Relaxed structures: MgCd3Sn2O6

One point defect at a time was put into MgCd3Sn2O6: Sn vacancy (site 1 of 2); Cd-on-Sn antisite (site 2 of 2). The perfect cell has 24 atoms. Its lattice was held, and the atoms relaxed.

MgCd3Sn2O6 (Pm), relaxed in HSE06+D3 (VASP):
{"group": "Pm", "cell": {"a": 6.604, "b": 3.328, "c": 8.632, "beta": 111.74}, "sites": [["Cd", "1a", 0.0188, 0, 0.5838], ["Cd", "1a", 0.163, 0, 0.2892], ["Cd", "1b", 0.6478, 0.5, 0.2654], ["Mg", "1b", 0.5272, 0.5, 0.5675], ["O", "1a", 0.3678, 0, 0.628], ["O", "1a", 0.6565, 0, 0.4743], ["O", "1a", 0.9569, 0, 0.0134], ["O", "1b", 0.3038, 0.5, 0.1788], ["O", "1b", 0.7047, 0.5, 0.8046], ["O", "1b", 0.994, 0.5, 0.3764], ["Sn", "1a", 0.5832, 0, 0.8887], ["Sn", "1b", 0.0764, 0.5, 0.93]]}

MgCd3Sn2O6 (Pm), relaxed in r2SCAN+D3(BJ) (our DFT code):
{"group": "Pm", "cell": {"a": 6.567, "b": 3.321, "c": 8.596, "beta": 111.39}, "sites": [["Cd", "1a", 0.0164, 0, 0.5829], ["Cd", "1a", 0.1672, 0, 0.2907], ["Cd", "1b", 0.6498, 0.5, 0.2637], ["Mg", "1b", 0.5245, 0.5, 0.5663], ["O", "1a", 0.3657, 0, 0.6287], ["O", "1a", 0.6544, 0, 0.4725], ["O", "1a", 0.9563, 0, 0.0158], ["O", "1b", 0.3059, 0.5, 0.1791], ["O", "1b", 0.7053, 0.5, 0.8036], ["O", "1b", 0.9954, 0.5, 0.3772], ["Sn", "1a", 0.5829, 0, 0.8907], ["Sn", "1b", 0.0762, 0.5, 0.9288]]}

A neutral Sn vacancy (site 1 of 2) in MgCd3Sn2O6 (Pm), 24-atom cell, relaxed in HSE06+D3 (VASP):
23
Lattice="0 -6.6552 0 6.544 -3.3276 -0.8895 -2.2965 0 8.4038" pbc="T T T"
O 0.23 -3.328 0.205
O 0.824 -6.655 0.387
O 5.225 -8.415 0.633
O 5.225 -4.895 0.633
Cd 3.377 -8.406 1.651
Cd 3.377 -4.905 1.651
Cd 0.124 -6.655 2.52
Cd -0.07 -3.328 2.476
O 1.63 -4.876 2.832
O 1.63 -1.779 2.832
O 4.318 -6.655 2.971
O 4.301 -3.328 3.235
Cd 2.465 -6.655 4.178
Cd 2.351 -3.328 4.395
O 0.382 -6.655 4.768
Mg -0.962 -5.139 4.801
Mg -0.962 -1.517 4.801
O 0.227 -3.328 5.076
O -1.581 -4.796 6.562
O -1.581 -1.86 6.562
Sn -0.234 -3.328 7.149
Sn 3.798 -8.537 7.224
Sn 3.798 -4.773 7.224

A neutral Sn vacancy (site 1 of 2) in MgCd3Sn2O6 (Pm), 24-atom cell, relaxed in rVV10 (our DFT code) (doubtful: it relaxed to a cell whose proportions differ from the given one's by over 8%):
23
Lattice="0 -6.7225 0 6.4373 -3.3612 -0.8939 -2.1735 0 9.0602" pbc="T T T"
O 0.352 -3.361 0.236
O 0.858 -6.722 0.449
O 5.132 -8.481 0.76
O 5.132 -4.964 0.76
Cd 3.343 -8.446 1.875
Cd 3.343 -4.999 1.875
Cd -0.047 -3.361 2.552
Cd 0.127 -6.722 2.686
O 1.586 -4.944 3.037
O 1.586 -1.778 3.037
O 4.344 -6.722 3.342
O 4.245 -3.361 3.6
Cd 2.484 -6.722 4.567
Cd 2.309 -3.361 4.641
O 0.401 -6.722 5.08
Mg -0.914 -5.154 5.224
Mg -0.914 -1.568 5.224
O 0.326 -3.361 5.515
O -1.512 -4.853 7.072
O -1.512 -1.869 7.072
Sn -0.076 -3.361 7.658
Sn 3.815 -8.609 7.875
Sn 3.815 -4.836 7.875

A neutral Sn vacancy (site 1 of 2) in MgCd3Sn2O6 (Pm), 24-atom cell, relaxed in r2SCAN+D3(BJ) (our DFT code):
23
Lattice="0 -6.6415 0 6.5047 -3.3207 -0.9021 -2.2995 0 8.3993" pbc="T T T"
O 0.26 -3.321 0.219
O 0.796 -6.641 0.381
O 5.177 -8.389 0.628
O 5.177 -4.894 0.628
Cd 3.332 -8.386 1.632
Cd 3.332 -4.897 1.632
Cd 0.117 -6.641 2.516
Cd -0.082 -3.321 2.476
O 1.609 -4.87 2.828
O 1.609 -1.771 2.828
O 4.294 -6.641 2.962
O 4.268 -3.321 3.214
Cd 2.459 -6.641 4.193
Cd 2.34 -3.321 4.384
O 0.381 -6.641 4.766
Mg -0.961 -5.115 4.787
Mg -0.961 -1.526 4.787
O 0.233 -3.321 5.075
O -1.569 -4.789 6.557
O -1.569 -1.853 6.557
Sn 3.731 -8.506 7.192
Sn 3.731 -4.777 7.192
Sn -0.227 -3.321 7.158

A neutral Cd-on-Sn antisite (site 2 of 2) in MgCd3Sn2O6 (Pm), 24-atom cell, relaxed in HSE06+D3 (VASP):
24
Lattice="0 -6.6552 0 6.544 -3.3276 -0.8895 -2.2965 0 8.4038" pbc="T T T"
O 0.514 -6.78 0.116
O 0.514 -3.203 0.116
O 5.299 -4.991 0.687
O 5.29 -8.319 0.992
Cd 3.423 -4.991 1.606
Cd 3.35 -8.319 1.739
Cd 0.147 -6.674 2.334
Cd 0.147 -3.308 2.334
O 1.651 -4.991 2.742
O 1.615 -1.664 2.916
O 4.223 -6.62 3.282
O 4.223 -3.363 3.282
Cd 2.333 -6.549 4.353
Cd 2.333 -3.434 4.353
Mg -1.092 -4.991 4.655
Mg -1.056 -1.664 4.673
O 0.258 -6.632 4.981
O 0.258 -3.351 4.981
O -1.304 -4.991 6.606
O -1.157 -1.664 6.588
Sn 3.553 -4.991 7.047
Sn -0.088 -6.626 7.148
Sn -0.088 -3.357 7.148
Cd 3.535 -8.319 7.274

A neutral Cd-on-Sn antisite (site 2 of 2) in MgCd3Sn2O6 (Pm), 24-atom cell, relaxed in rVV10 (our DFT code) (doubtful: it relaxed to a cell whose proportions differ from the given one's by over 8%):
24
Lattice="0 -6.7225 0 6.4373 -3.3612 -0.8939 -2.1735 0 9.0602" pbc="T T T"
O 0.521 -6.843 0.137
O 0.521 -3.241 0.137
O 5.163 -5.042 0.8
O 5.126 -8.403 0.936
Cd 3.41 -5.042 1.925
Cd 3.346 -8.403 2.005
Cd 0.131 -6.723 2.375
Cd 0.131 -3.36 2.375
O 1.591 -5.042 3.016
O 1.542 -1.681 3.123
O 4.255 -6.709 3.619
O 4.255 -3.374 3.619
Cd 2.339 -6.667 4.66
Cd 2.339 -3.417 4.66
Mg -0.882 -1.681 5.13
Mg -0.939 -5.042 5.154
O 0.369 -6.704 5.462
O 0.369 -3.38 5.462
O -1.249 -5.042 7.126
O -1.119 -1.681 7.085
Sn 0.035 -6.71 7.735
Sn 3.499 -5.042 7.674
Sn 0.035 -3.374 7.735
Cd 3.502 -8.403 7.831

A neutral Cd-on-Sn antisite (site 2 of 2) in MgCd3Sn2O6 (Pm), 24-atom cell, relaxed in r2SCAN+D3(BJ) (our DFT code):
24
Lattice="0 -6.6415 0 6.5047 -3.3207 -0.9021 -2.2995 0 8.3993" pbc="T T T"
O 0.52 -6.761 0.134
O 0.52 -3.201 0.134
O 5.252 -4.981 0.685
O 5.226 -8.302 0.929
Cd 3.378 -4.981 1.599
Cd 3.305 -8.302 1.71
Cd 0.123 -6.652 2.335
Cd 0.123 -3.31 2.335
O 1.626 -4.981 2.759
O 1.591 -1.66 2.913
O 4.199 -6.611 3.25
O 4.199 -3.351 3.25
Cd 2.327 -6.551 4.348
Cd 2.327 -3.412 4.348
Mg -1.082 -4.981 4.653
Mg -1.034 -1.66 4.662
O 0.264 -6.619 4.985
O 0.264 -3.344 4.985
O -1.315 -4.981 6.601
O -1.172 -1.66 6.581
Sn 3.508 -4.981 7.031
Cd 3.483 -8.302 7.215
Sn -0.089 -6.615 7.163
Sn -0.089 -3.347 7.163
